Crystal record: Sc2FeNiO6 (P21/c)

The starting structure is that of Sc2MnNiO6 (P21/c), with Mn replaced by Fe.

Method
VASP relaxed the atoms and the lattice in PBE+U, with PBE PAW potentials (O, Sc_sv, Fe_pv, Ni_pv), a 520 eV cutoff, Gaussian smearing of 0.05 eV, U = 5.3 eV on Fe d, U = 6.2 eV on Ni d and 5×4×3 k-points along the computed cell's own vectors. r2SCAN was run once at that geometry, with no U, from the same starting spins. The spins are collinear and spin–orbit coupling is left out, so no moment has an orbital part. An atom's moment is the part within a sphere round it, so the atoms' moments needn't add up to the cell's. In a test, such moments on V to Ni lay typically 0.2 to 0.4 μB from measured ordered moments. In a test, a search of spin orders like the one below ended with antiparallel spins for three in four known antiferromagnets, and with parallel ones for seven in eight ferromagnets.

Computing times, on virtual CPUs of a shared Intel Xeon server
Method | k-points | Work | Runs | Total CPU time
PBE+U (VASP) | 5×4×3 | 1 cell of 20 atoms, relaxed | 30 | 16 h
r2SCAN (VASP) | 5×4×3 | 1 cell of 20 atoms, fixed geometry | 1 | 64 min
A total includes any relaxation, mostly from another method's geometry, and further runs for band edges, spin states, other properties or references, whose cells and meshes can differ.

The PBE+U formation energy is against the pure elements, each relaxed by the same method but with no U on Fe or Ni. It includes the fitted corrections of Wang et al. (2021) that the Materials Project uses: −0.687 eV for each O, −2.256 eV for each Fe and −2.541 eV for each Ni. In a test on known compounds, such values lay typically 0.05 eV per atom from measured enthalpies, and over 0.18 in one case of ten. It doesn't show whether the crystal is stable against other compounds.

Structure
The crystal is monoclinic (P21/c). Its 20-atom cell in POSCAR format:
Sc2FeNiO6
1.0
5.0086 0 0.0854
0 5.324 0
-4.7792 0 7.7247
O Sc Fe Ni
12 4 2 2
Direct
0.4062 0.5642 0.2602
0.4062 0.9358 0.7602
0.5938 0.4358 0.7398
0.5938 0.0642 0.2398
0.8787 0.3004 0.5676
0.8787 0.1996 0.0676
0.1213 0.6996 0.4324
0.1213 0.8004 0.9324
0.2167 0.1946 0.4159
0.2167 0.3054 0.9159
0.7833 0.8054 0.5841
0.7833 0.6946 0.0841
0.7883 0.4276 0.2579
0.7883 0.0724 0.7579
0.2117 0.5724 0.7421
0.2117 0.9276 0.2421
0.5 0.5 0.5
0.5 0 0
0 0.5 0
0 0 0.5

Spin moments in μB, in the same order of atoms:
PBE+U: 0.02 −0.02 0.02 −0.02 0.02 −0.02 0.02 −0.02 0.00 0.00 0.00 0.00 0.00 0.00 0.00 0.00 4.19 −4.19 −1.37 1.37
r2SCAN: 0.02 −0.02 0.02 −0.02 0.08 −0.08 0.08 −0.08 0.06 −0.06 0.06 −0.06 0.00 0.00 0.00 0.00 3.95 −3.95 −1.08 1.08

Results
Property | Method and value
Net spin moment of the 20-atom cell | PBE+U gives 0.00 μB, r2SCAN gives 0.00 μB
Formation energy | PBE+U gives −2.605 eV/atom
Volume | PBE+U gives 10.41 Å³ per atom

In PBE+U the state given has antiparallel spins that cancel, and a gap at the computed k-points. Its spins started with sizes of 5 μB on Fe and 3 μB on Ni. The crystal was first relaxed from a start with parallel spins, and two other patterns of signs were then tried at that geometry. The lower lay 11 meV per atom of Fe or Ni below the first state, so it was relaxed in its turn and is the one given. The first had parallel spins, with a net moment of 12.00 μB for this cell. An order that wasn't tried may lie lower. The relaxation kept the symmetry of the atoms and their starting spins. Any distortions of under 0.02 Å were then averaged out.